Relaxed structures: KInGe2O6

Films of KInGe2O6 with (001) faces were cut to different thicknesses. Each has the bulk's composition, and bare surfaces. The in-plane lattice was held at the bulk's, and all atoms relaxed.

KInGe2O6 (C2/c), relaxed in r2SCAN:
{"group": "C2/c", "cell": {"a": 10.347, "b": 9.528, "c": 5.636, "beta": 105.03}, "sites": [["Ge", "8f", 0.2149, 0.0893, 0.2891], ["In", "4e", 0, 0.3971, 0.25], ["K", "4e", 0, 0.1886, 0.75], ["O", "8f", 0.1103, 0.4284, 0.6303], ["O", "8f", 0.1493, 0.0159, 0.5224], ["O", "8f", 0.1515, 0.2551, 0.2144]]}

KInGe2O6 (C2/c), relaxed in PBEsol:
{"group": "C2/c", "cell": {"a": 10.383, "b": 9.505, "c": 5.641, "beta": 105.23}, "sites": [["Ge", "8f", 0.2154, 0.0897, 0.2911], ["In", "4e", 0, 0.3966, 0.25], ["K", "4e", 0, 0.1881, 0.75], ["O", "8f", 0.1092, 0.4274, 0.6306], ["O", "8f", 0.1479, 0.0166, 0.5233], ["O", "8f", 0.1526, 0.2568, 0.213]]}

KInGe2O6 (C2/c), relaxed in r2SCAN+D3(BJ)-ATM:
{"group": "C2/c", "cell": {"a": 10.317, "b": 9.501, "c": 5.62, "beta": 104.99}, "sites": [["Ge", "8f", 0.2147, 0.0895, 0.288], ["In", "4e", 0, 0.3972, 0.25], ["K", "4e", 0, 0.1887, 0.75], ["O", "8f", 0.1102, 0.428, 0.631], ["O", "8f", 0.1486, 0.0165, 0.5217], ["O", "8f", 0.1519, 0.2558, 0.2128]]}

KInGe2O6 (C2/c), relaxed in HSE06:
{"group": "C2/c", "cell": {"a": 10.375, "b": 9.542, "c": 5.651, "beta": 105.11}, "sites": [["Ge", "8f", 0.2154, 0.0891, 0.2911], ["In", "4e", 0, 0.397, 0.25], ["K", "4e", 0, 0.1884, 0.75], ["O", "8f", 0.1103, 0.4288, 0.628], ["O", "8f", 0.1502, 0.2536, 0.2174], ["O", "8f", 0.1513, 0.0148, 0.5238]]}

The (001) surface of KInGe2O6 (C2/c), 5.4 Å film, relaxed in r2SCAN:
20
Lattice="7.0325 0.0216 0 -0.5985 7.0071 0 0 0 18.1895" pbc="T T F"
O 0.094 5.914 6.383
K 4.617 6.407 6.888
O 4.309 3.481 7.167
O 2.452 1.028 7.467
Ge 1.061 6.483 7.621
In 2.342 3.004 7.92
O 2.301 5.19 8.214
Ge 5.403 3.137 8.431
O 0.138 3.517 8.483
O 5.274 1.504 9.018
O 0.071 6.522 9.171
O 5.208 4.508 9.707
Ge -0.058 4.888 9.759
O 3.045 2.835 9.975
In 3.003 5.021 10.269
Ge 4.284 1.542 10.568
O 2.893 6.998 10.722
O 1.036 4.544 11.023
K 0.728 1.618 11.301
O 5.251 2.111 11.807

The (001) surface of KInGe2O6 (C2/c), 5.4 Å film, relaxed in PBEsol:
20
Lattice="7.0382 0 0 -0.6205 7.0108 0 0 0 18.1895" pbc="T T F"
O 0.022 5.925 6.4
K 4.576 6.378 6.874
O 4.285 3.495 7.156
O 2.462 1.024 7.432
Ge 1.017 6.493 7.627
In 2.331 2.991 7.931
O 2.275 5.184 8.208
Ge 5.377 3.125 8.43
O 0.123 3.517 8.472
O 5.259 1.465 8.979
O 0.066 6.547 9.21
O 5.202 4.494 9.718
Ge -0.053 4.886 9.76
O 3.05 2.827 9.982
In 2.994 5.02 10.258
Ge 4.308 1.518 10.563
O 2.863 6.987 10.758
O 1.04 4.516 11.033
K 0.749 1.633 11.316
O 5.303 2.086 11.79

The (001) surface of KInGe2O6 (C2/c), 5.4 Å film, relaxed in r2SCAN+D3(BJ)-ATM:
20
Lattice="7.013 0.021 0 -0.5974 6.9876 0 0 0 18.1895" pbc="T T F"
O 0.076 5.886 6.401
K 4.587 6.404 6.906
O 4.296 3.475 7.159
O 2.442 1.024 7.461
Ge 1.051 6.464 7.629
In 2.331 2.999 7.916
O 2.296 5.179 8.219
Ge 5.389 3.128 8.422
O 0.141 3.505 8.489
O 5.257 1.493 9.004
O 0.073 6.509 9.185
O 5.188 4.497 9.701
Ge -0.059 4.874 9.767
O 3.034 2.824 9.971
In 2.998 5.004 10.273
Ge 4.278 1.538 10.56
O 2.888 6.978 10.729
O 1.033 4.528 11.031
K 0.742 1.599 11.283
O 5.253 2.117 11.788

The (001) surface of KInGe2O6 (C2/c), 5.4 Å film, relaxed in HSE06:
20
Lattice="7.0491 0.0167 0 -0.6048 7.0231 0 0 0 18.1895" pbc="T T F"
O 0.243 5.899 6.236
K 4.755 6.178 6.603
O 4.333 3.428 7.212
O 2.45 1.034 7.427
Ge 1.11 6.479 7.541
In 2.353 2.982 7.944
O 2.314 5.18 8.197
Ge 5.414 3.114 8.493
O 0.122 3.529 8.465
O 0.043 6.514 9.024
O 5.309 1.525 9.166
O 5.231 4.511 9.725
Ge -0.062 4.925 9.697
O 3.038 2.859 9.993
In 2.999 5.058 10.246
Ge 4.242 1.561 10.648
O 2.902 7.006 10.763
O 1.02 4.611 10.977
K 0.598 1.862 11.586
O 5.109 2.14 11.953

The (001) surface of KInGe2O6 (C2/c), 8.2 Å film, relaxed in r2SCAN:
30
Lattice="7.0325 0.0216 0 -0.5985 7.0071 0 0 0 20.9109" pbc="T T F"
O 0.627 5.765 6.309
K 5.04 6.135 6.682
O 4.229 3.546 7.287
O 2.472 1.083 7.733
Ge 1.229 6.469 7.71
In 2.19 3.134 7.878
O 0.072 3.172 8.126
Ge 5.425 3.174 8.452
O 2.426 5.293 8.466
O -0.109 6.503 8.964
O 5.063 1.587 9.249
O 5.249 4.5 9.879
O 2.779 2.871 9.981
Ge -0.345 5.483 10.35
K 0.278 1.943 10.455
In 3.057 4.979 10.455
Ge 3.859 1.635 10.561
O 0.982 4.517 10.93
O 2.985 0.114 11.032
O -0.498 6.679 11.662
O 4.854 1.96 11.947
O 3.425 4.379 12.445
Ge 1.649 0.172 12.459
O 1.52 1.846 12.785
In 1.296 3.953 13.033
Ge 4.702 3.289 13.201
O 6.26 4.074 13.178
O 1.526 6.02 13.624
K 4.632 0.049 14.229
O 4.054 2.628 14.602

The (001) surface of KInGe2O6 (C2/c), 8.2 Å film, relaxed in PBEsol:
30
Lattice="7.0382 0 0 -0.6205 7.0108 0 0 0 20.9109" pbc="T T F"
O 0.612 5.78 6.283
K 5.07 6.067 6.64
O 4.224 3.537 7.267
O 2.507 1.077 7.736
Ge 1.215 6.466 7.703
In 2.187 3.121 7.886
O 0.065 3.183 8.129
Ge 5.414 3.155 8.452
O 2.419 5.276 8.453
O -0.142 6.513 8.95
O 5.067 1.559 9.25
O 5.225 4.479 9.886
O 2.761 2.864 9.99
Ge -0.36 5.484 10.345
K 0.268 1.938 10.455
In 3.046 4.973 10.455
Ge 3.855 1.626 10.566
O 0.97 4.503 10.921
O 2.982 0.09 11.025
O -0.533 6.685 11.661
O 4.861 1.933 11.961
Ge 1.647 0.161 12.459
O 3.403 4.376 12.457
O 1.526 1.846 12.782
In 1.276 3.954 13.024
Ge 4.695 3.281 13.208
O 6.251 4.093 13.175
O 1.511 6.02 13.644
K 4.578 0.075 14.271
O 4.064 2.619 14.627

The (001) surface of KInGe2O6 (C2/c), 8.2 Å film, relaxed in r2SCAN+D3(BJ)-ATM:
30
Lattice="7.013 0.021 0 -0.5974 6.9876 0 0 0 20.9109" pbc="T T F"
O 0.51 5.784 6.352
K 4.909 6.261 6.837
O 4.215 3.561 7.282
O 2.488 1.07 7.736
Ge 1.188 6.458 7.728
In 2.189 3.12 7.873
O 0.083 3.149 8.124
Ge 5.417 3.178 8.434
O 2.399 5.28 8.463
O -0.106 6.527 9.023
O 5.048 1.577 9.207
O 5.23 4.497 9.873
O 2.768 2.857 9.975
Ge -0.353 5.476 10.381
Ge 3.857 1.622 10.53
K 0.273 1.934 10.455
In 3.041 4.957 10.455
O 0.973 4.5 10.936
O 2.987 0.11 11.038
O -0.503 6.659 11.704
O 4.882 1.961 11.888
O 3.419 4.346 12.448
Ge 1.657 0.18 12.477
O 1.501 1.851 12.787
In 1.286 3.946 13.038
Ge 4.7 3.244 13.183
O 6.231 4.085 13.175
O 1.547 6.004 13.629
K 4.175 6.933 14.074
O 4.087 2.509 14.559

The (001) surface of KInGe2O6 (C2/c), 10.9 Å film, relaxed in r2SCAN:
40
Lattice="7.0325 0.0216 0 -0.5985 7.0071 0 0 0 23.6323" pbc="T T F"
O 4.457 3.717 7.109
K 4.414 6.851 7.183
O 2.408 0.769 7.339
O -0.36 5.467 7.341
O 0.482 2.957 7.816
In 2.553 2.952 7.751
Ge 5.954 3.755 8.044
Ge 1.047 6.335 7.976
O 2.363 5.163 8.335
O 5.473 2.027 8.92
O 0.483 6.758 9.614
O 5.441 4.736 9.732
O 3.004 2.871 9.874
Ge 4.366 1.777 10.225
In 3.063 5.036 10.332
O 3.96 0.118 10.518
K 0.574 2.042 10.468
Ge -0.34 5.608 10.629
O 0.936 4.558 11.235
O 5.2 2.409 11.702
O 6.089 6.635 11.931
O 3.321 4.464 12.398
Ge 4.597 3.415 13.003
O 0.895 1.897 13.115
K 3.683 6.98 13.164
In 1.194 3.986 13.3
Ge 0.489 0.238 13.408
O 1.252 6.151 13.758
O 5.848 4.308 13.9
O 3.773 2.264 14.018
O 5.815 7.017 14.712
O 1.893 3.859 15.298
Ge 5.335 5.288 15.588
Ge 3.209 2.688 15.656
O 3.775 6.065 15.816
In 1.703 6.071 15.881
O 2.447 1.246 16.293
O 4.616 3.555 16.291
K -0.158 2.171 16.45
O -0.2 5.305 16.523

The (001) surface of KInGe2O6 (C2/c), 10.9 Å film, relaxed in PBEsol:
40
Lattice="7.0382 0 0 -0.6205 7.0108 0 0 0 23.6323" pbc="T T F"
O 4.44 3.71 7.09
K 4.397 6.828 7.191
O 2.428 0.757 7.323
O -0.384 5.467 7.338
O 0.467 2.926 7.802
In 2.543 2.94 7.75
Ge 5.944 3.73 8.039
Ge 1.032 6.332 7.979
O 2.36 5.154 8.33
O 5.465 1.995 8.902
O 0.47 6.775 9.623
O 5.417 4.714 9.738
O 2.977 2.858 9.877
Ge 4.352 1.762 10.221
In 3.053 5.025 10.333
O 3.953 0.1 10.542
K 0.55 2.044 10.464
Ge -0.356 5.607 10.634
O 0.93 4.547 11.23
O 5.208 2.394 11.696
O 6.062 6.617 11.936
O 3.302 4.464 12.402
Ge 4.589 3.404 12.999
O 0.9 1.9 13.09
K 3.682 6.968 13.168
In 1.179 3.987 13.3
Ge 0.501 0.238 13.412
O 1.255 6.153 13.755
O 5.854 4.297 13.895
O 3.762 2.237 14.01
O 6.426 0.006 14.73
O 1.873 3.857 15.302
Ge 5.326 5.281 15.594
Ge 3.2 2.68 15.653
O 3.765 6.085 15.83
In 1.689 6.072 15.882
O 2.425 1.244 16.309
O 4.617 3.544 16.295
K -0.165 2.184 16.441
O -0.208 5.301 16.542

The (001) surface of KInGe2O6 (C2/c), 10.9 Å film, relaxed in r2SCAN+D3(BJ)-ATM:
40
Lattice="7.013 0.021 0 -0.5974 6.9876 0 0 0 23.6323" pbc="T T F"
O 4.443 3.701 7.107
K 4.404 6.836 7.199
O 2.406 0.765 7.34
O -0.36 5.448 7.345
O 0.479 2.942 7.819
In 2.547 2.94 7.755
Ge 5.936 3.74 8.047
Ge 1.045 6.316 7.979
O 2.358 5.146 8.339
O 5.456 2.015 8.923
O 0.476 6.745 9.614
O 5.417 4.722 9.735
O 2.991 2.859 9.881
Ge 4.352 1.769 10.23
In 3.055 5.017 10.337
O 3.944 0.113 10.523
K 0.569 2.04 10.472
Ge -0.345 5.595 10.628
O 0.932 4.547 11.232
O 5.192 2.399 11.703
O 6.065 6.619 11.93
O 3.312 4.449 12.401
Ge 4.589 3.402 13.004
O 0.897 1.896 13.109
K 3.675 6.957 13.16
In 1.189 3.979 13.296
Ge 0.489 0.241 13.402
O 1.253 6.138 13.752
O 5.84 4.296 13.898
O 3.768 2.251 14.018
O 5.801 7.002 14.709
O 1.885 3.851 15.293
Ge 5.321 5.277 15.585
Ge 3.199 2.681 15.653
O 3.764 6.055 15.813
In 1.697 6.057 15.878
O 2.435 1.244 16.292
O 4.604 3.549 16.287
K -0.161 2.161 16.433
O -0.199 5.296 16.525

The (001) surface of KInGe2O6 (C2/c), 10.9 Å film, relaxed in HSE06:
40
Lattice="7.0491 0.0167 0 -0.6048 7.0231 0 0 0 23.6323" pbc="T T F"
O 4.465 3.721 7.123
K 4.429 6.89 7.141
O 2.402 0.78 7.347
O -0.362 5.502 7.351
O 0.485 3.005 7.809
In 2.552 2.968 7.753
Ge 1.048 6.357 7.982
Ge 5.967 3.774 8.05
O 2.364 5.187 8.341
O 5.499 2.046 8.926
O 0.499 6.761 9.628
O 5.482 4.741 9.725
O 3.024 2.883 9.861
Ge 4.382 1.788 10.217
In 3.058 5.059 10.33
O 3.986 0.126 10.51
K 0.583 2.041 10.466
Ge -0.331 5.614 10.634
O 0.935 4.563 11.251
O 5.194 2.425 11.698
O 6.115 6.631 11.934
O 3.325 4.476 12.381
Ge 4.591 3.426 12.998
O 0.879 1.89 13.123
K 3.677 6.998 13.166
In 1.202 3.98 13.303
Ge 0.483 0.229 13.416
O 1.236 6.156 13.771
O 5.827 4.315 13.907
O 3.761 2.278 14.004
O 5.81 7.01 14.706
O 1.896 3.853 15.291
Ge 5.342 5.282 15.582
Ge 3.212 2.682 15.65
O 3.775 6.035 15.823
In 1.708 6.072 15.879
O 2.463 1.236 16.286
O 4.622 3.538 16.282
K -0.169 2.15 16.491
O -0.204 5.318 16.509
